Relaxed structures: NbMo3Se7Te

In NbMo3Se7Te, every Nb atom was replaced by Ti, V or Ta. Each began in the structure of NbMo3Se7Te, and the atoms and the lattice relaxed within its symmetry.

TiMo3Se7Te (P3m1), relaxed in rev-vdW-DF2 (VASP):
{"group": "P3m1", "cell": {"a": 3.372, "c": 26.035}, "sites": [["Mo", "1b", "1/3", "2/3", 0.6237], ["Mo", "1c", "2/3", "1/3", 0.3764], ["Mo", "1c", "2/3", "1/3", 0.8676], ["Se", "1b", "1/3", "2/3", 0.3128], ["Se", "1b", "1/3", "2/3", 0.4398], ["Se", "1b", "1/3", "2/3", 0.8051], ["Se", "1c", "2/3", "1/3", 0.0657], ["Se", "1c", "2/3", "1/3", 0.1921], ["Se", "1c", "2/3", "1/3", 0.5602], ["Se", "1c", "2/3", "1/3", 0.6871], ["Te", "1b", "1/3", "2/3", 0.9406], ["Ti", "1b", "1/3", "2/3", 0.1291]]}
